Relaxed structures: ZnGa2SiAs4

In ZnGa2SiAs4, a fraction x of the As atoms was replaced by P. Every composition used one cell of 8 atoms with 4 of these sites, and the atoms and the lattice relaxed.

ZnGa2SiAs4 (I-42m), relaxed in LDA (GPAW):
{"group": "I-42m", "cell": {"a": 5.583, "c": 11.05}, "sites": [["As", "8i", 0.2457, 0.2457, 0.6211], ["Ga", "4d", 0, 0.5, 0.25], ["Si", "2b", 0, 0, 0.5], ["Zn", "2a", 0, 0, 0]]}

ZnGa2SiAs4 (I-42m), relaxed in SCAN+rVV10 (VASP):
{"group": "I-42m", "cell": {"a": 5.615, "c": 11.093}, "sites": [["As", "8i", 0.2442, 0.2442, 0.6216], ["Ga", "4d", 0, 0.5, 0.25], ["Si", "2b", 0, 0, 0.5], ["Zn", "2a", 0, 0, 0]]}

ZnGa2SiAs4 (I-42m), relaxed in r2SCAN+D4 (our DFT code):
{"group": "I-42m", "cell": {"a": 5.615, "c": 11.084}, "sites": [["As", "8i", 0.2436, 0.2436, 0.6219], ["Ga", "4d", 0, 0.5, 0.25], ["Si", "2b", 0, 0, 0.5], ["Zn", "2a", 0, 0, 0]]}

ZnGa2SiAs3P (Cm), relaxed in HSE06 (our DFT code):
{"group": "Cm", "cell": {"a": 7.92, "b": 7.923, "c": 6.774, "beta": 125.51}, "sites": [["As", "2a", 0.3628, 0.5, 0.2434], ["As", "4b", 0.3768, 0.2429, 0.7561], ["Ga", "4b", 0.497, 0.244, 0.4952], ["P", "2a", 0.3822, 0, 0.2439], ["Si", "2a", 0.4957, 0, 0.0035], ["Zn", "2a", 0.0115, 0, 0.0065]]}

ZnGa2SiAs3P (Cm), relaxed in PBEsol (our DFT code):
{"group": "Cm", "cell": {"a": 7.869, "b": 7.874, "c": 6.746, "beta": 125.43}, "sites": [["As", "2a", 0.1351, 0, 0.7574], ["As", "4b", 0.123, 0.2546, 0.2433], ["Ga", "4b", 0.0033, 0.2562, 0.505], ["P", "2a", 0.1203, 0.5, 0.7567], ["Si", "2a", 0.0045, 0.5, 0.9968], ["Zn", "2a", 0.4873, 0.5, 0.9926]]}

ZnGa2SiAs3P (Cm), relaxed in r2SCAN (our DFT code):
{"group": "Cm", "cell": {"a": 7.89, "b": 7.895, "c": 6.759, "beta": 125.47}, "sites": [["As", "2a", 0.3641, 0.5, 0.2432], ["As", "4b", 0.3769, 0.2442, 0.7563], ["Ga", "4b", 0.4969, 0.244, 0.4952], ["P", "2a", 0.3807, 0, 0.2436], ["Si", "2a", 0.4956, 0, 0.0033], ["Zn", "2a", 0.0119, 0, 0.0068]]}

ZnGa2SiAs3P (Cm), relaxed in r2SCAN+D4 (our DFT code):
{"group": "Cm", "cell": {"a": 7.859, "b": 7.864, "c": 6.734, "beta": 125.47}, "sites": [["As", "2a", 0.3643, 0.5, 0.2432], ["As", "4b", 0.3769, 0.2444, 0.7563], ["Ga", "4b", 0.4969, 0.244, 0.4952], ["P", "2a", 0.3805, 0, 0.2437], ["Si", "2a", 0.4956, 0, 0.0033], ["Zn", "2a", 0.0119, 0, 0.0069]]}

ZnGa2SiAs3P (Cm), relaxed in HISS (our DFT code):
{"group": "Cm", "cell": {"a": 7.866, "b": 7.87, "c": 6.733, "beta": 125.5}, "sites": [["As", "2a", 0.3632, 0.5, 0.2441], ["As", "4b", 0.3767, 0.2428, 0.7555], ["Ga", "4b", 0.4972, 0.2441, 0.4953], ["P", "2a", 0.3823, 0, 0.2445], ["Si", "2a", 0.4958, 0, 0.0035], ["Zn", "2a", 0.011, 0, 0.0062]]}

ZnGa2SiAs2P2 (Fmm2), relaxed in HSE06 (our DFT code):
{"group": "Fmm2", "cell": {"a": 7.835, "b": 7.844, "c": 10.924}, "sites": [["As", "8c", 0, 0.2434, 0.3781], ["Ga", "8b", 0.25, 0.25, 0.2452], ["P", "8d", 0.2387, 0, 0.6217], ["Si", "4a", 0, 0, 0.5035], ["Zn", "4a", 0, 0, 0.0065]]}

ZnGa2SiAs2P2 (Fmm2), relaxed in PBEsol (our DFT code):
{"group": "Fmm2", "cell": {"a": 7.78, "b": 7.794, "c": 10.89}, "sites": [["As", "8c", 0, 0.2461, 0.3784], ["Ga", "8b", 0.25, 0.25, 0.245], ["P", "8d", 0.2411, 0, 0.6213], ["Si", "4a", 0, 0, 0.5032], ["Zn", "4a", 0, 0, 0.0074]]}

ZnGa2SiAs2P2 (Fmm2), relaxed in r2SCAN (our DFT code):
{"group": "Fmm2", "cell": {"a": 7.805, "b": 7.817, "c": 10.908}, "sites": [["As", "8c", 0, 0.2448, 0.3781], ["Ga", "8b", 0.25, 0.25, 0.2452], ["P", "8d", 0.2402, 0, 0.6216], ["Si", "4a", 0, 0, 0.5033], ["Zn", "4a", 0, 0, 0.0068]]}

ZnGa2SiAs2P2 (Fmm2), relaxed in LDA (GPAW):
{"group": "Fmm2", "cell": {"a": 7.728, "b": 7.754, "c": 10.842}, "sites": [["As", "8c", 0, 0.2471, 0.3792], ["Ga", "8b", 0.25, 0.25, 0.2454], ["P", "8d", 0.2424, 0, 0.6204], ["Si", "4a", 0, 0, 0.5031], ["Zn", "4a", 0, 0, 0.0071]]}

ZnGa2SiAs2P2 (Fmm2), relaxed in SCAN+rVV10 (VASP):
{"group": "Fmm2", "cell": {"a": 7.767, "b": 7.781, "c": 10.881}, "sites": [["As", "8c", 0, 0.2454, 0.3784], ["Ga", "8b", 0.25, 0.25, 0.2453], ["P", "8d", 0.2404, 0, 0.6213], ["Si", "4a", 0, 0, 0.5034], ["Zn", "4a", 0, 0, 0.0067]]}

ZnGa2SiAs2P2 (Fmm2), relaxed in r2SCAN+D4 (our DFT code):
{"group": "Fmm2", "cell": {"a": 7.774, "b": 7.786, "c": 10.867}, "sites": [["As", "8c", 0, 0.245, 0.3781], ["Ga", "8b", 0.25, 0.25, 0.2452], ["P", "8d", 0.2404, 0, 0.6216], ["Si", "4a", 0, 0, 0.5032], ["Zn", "4a", 0, 0, 0.0069]]}

ZnGa2SiAs2P2 (Fmm2), relaxed in HISS (our DFT code):
{"group": "Fmm2", "cell": {"a": 7.785, "b": 7.792, "c": 10.863}, "sites": [["As", "8c", 0, 0.2433, 0.3778], ["Ga", "8b", 0.25, 0.25, 0.2453], ["P", "8d", 0.2389, 0, 0.622], ["Si", "4a", 0, 0, 0.5035], ["Zn", "4a", 0, 0, 0.0061]]}

ZnGa2SiAsP3 (Cm), relaxed in HSE06 (our DFT code):
{"group": "Cm", "cell": {"a": 7.766, "b": 7.761, "c": 6.638, "beta": 125.56}, "sites": [["As", "2a", 0.364, 0.5, 0.2434], ["Ga", "4b", 0.0019, 0.2558, 0.5048], ["P", "2a", 0.3809, 0, 0.2438], ["P", "4b", 0.3771, 0.2394, 0.7566], ["Si", "2a", 0.4924, 0, 0.9965], ["Zn", "2a", 0.0047, 0, 0.9936]]}

ZnGa2SiAsP3 (Cm), relaxed in PBEsol (our DFT code):
{"group": "Cm", "cell": {"a": 7.715, "b": 7.707, "c": 6.609, "beta": 125.48}, "sites": [["As", "2a", 0.3664, 0.5, 0.2426], ["Ga", "4b", 0.0017, 0.2561, 0.505], ["P", "2a", 0.378, 0, 0.2431], ["P", "4b", 0.3774, 0.2419, 0.7574], ["Si", "2a", 0.4925, 0, 0.9968], ["Zn", "2a", 0.0049, 0, 0.9927]]}

ZnGa2SiAsP3 (Cm), relaxed in r2SCAN (our DFT code):
{"group": "Cm", "cell": {"a": 7.739, "b": 7.732, "c": 6.626, "beta": 125.52}, "sites": [["As", "2a", 0.3653, 0.5, 0.2432], ["Ga", "4b", 0.0018, 0.2558, 0.5048], ["P", "2a", 0.3793, 0, 0.2435], ["P", "4b", 0.3773, 0.2409, 0.7569], ["Si", "2a", 0.4925, 0, 0.9967], ["Zn", "2a", 0.0047, 0, 0.9933]]}

ZnGa2SiAsP3 (Cm), relaxed in r2SCAN+D4 (our DFT code):
{"group": "Cm", "cell": {"a": 7.71, "b": 7.703, "c": 6.601, "beta": 125.51}, "sites": [["As", "2a", 0.3656, 0.5, 0.2432], ["Ga", "4b", 0.0018, 0.2559, 0.5048], ["P", "2a", 0.3791, 0, 0.2435], ["P", "4b", 0.3773, 0.2411, 0.7569], ["Si", "2a", 0.4926, 0, 0.9968], ["Zn", "2a", 0.0047, 0, 0.9932]]}

ZnGa2SiAsP3 (Cm), relaxed in HISS (our DFT code):
{"group": "Cm", "cell": {"a": 7.717, "b": 7.713, "c": 6.601, "beta": 125.53}, "sites": [["As", "2a", 0.3642, 0.5, 0.244], ["Ga", "4b", 0.0019, 0.2558, 0.5046], ["P", "2a", 0.3811, 0, 0.2443], ["P", "4b", 0.3769, 0.2396, 0.756], ["Si", "2a", 0.4925, 0, 0.9965], ["Zn", "2a", 0.0045, 0, 0.9939]]}

ZnGa2SiP4 (I-42m), relaxed in HSE06 (our DFT code):
{"group": "I-42m", "cell": {"a": 5.435, "c": 10.693}, "sites": [["Ga", "4d", 0, 0.5, 0.25], ["P", "8i", 0.24, 0.24, 0.6217], ["Si", "2b", 0, 0, 0.5], ["Zn", "2a", 0, 0, 0]]}

ZnGa2SiP4 (I-42m), relaxed in PBEsol (our DFT code):
{"group": "I-42m", "cell": {"a": 5.397, "c": 10.656}, "sites": [["Ga", "4d", 0, 0.5, 0.25], ["P", "8i", 0.2426, 0.2426, 0.6213], ["Si", "2b", 0, 0, 0.5], ["Zn", "2a", 0, 0, 0]]}

ZnGa2SiP4 (I-42m), relaxed in r2SCAN (our DFT code):
{"group": "I-42m", "cell": {"a": 5.416, "c": 10.679}, "sites": [["Ga", "4d", 0, 0.5, 0.25], ["P", "8i", 0.2414, 0.2414, 0.6215], ["Si", "2b", 0, 0, 0.5], ["Zn", "2a", 0, 0, 0]]}

ZnGa2SiP4 (I-42m), relaxed in LDA (GPAW):
{"group": "I-42m", "cell": {"a": 5.372, "c": 10.624}, "sites": [["Ga", "4d", 0, 0.5, 0.25], ["P", "8i", 0.2437, 0.2437, 0.6201], ["Si", "2b", 0, 0, 0.5], ["Zn", "2a", 0, 0, 0]]}

ZnGa2SiP4 (I-42m), relaxed in SCAN+rVV10 (VASP):
{"group": "I-42m", "cell": {"a": 5.398, "c": 10.641}, "sites": [["Ga", "4d", 0, 0.5, 0.25], ["P", "8i", 0.2417, 0.2417, 0.6212], ["Si", "2b", 0, 0, 0.5], ["Zn", "2a", 0, 0, 0]]}

ZnGa2SiP4 (I-42m), relaxed in r2SCAN+D4 (our DFT code):
{"group": "I-42m", "cell": {"a": 5.395, "c": 10.641}, "sites": [["Ga", "4d", 0, 0.5, 0.25], ["P", "8i", 0.2417, 0.2417, 0.6215], ["Si", "2b", 0, 0, 0.5], ["Zn", "2a", 0, 0, 0]]}

ZnGa2SiP4 (I-42m), relaxed in HISS (our DFT code):
{"group": "I-42m", "cell": {"a": 5.402, "c": 10.639}, "sites": [["Ga", "4d", 0, 0.5, 0.25], ["P", "8i", 0.2401, 0.2401, 0.622], ["Si", "2b", 0, 0, 0.5], ["Zn", "2a", 0, 0, 0]]}
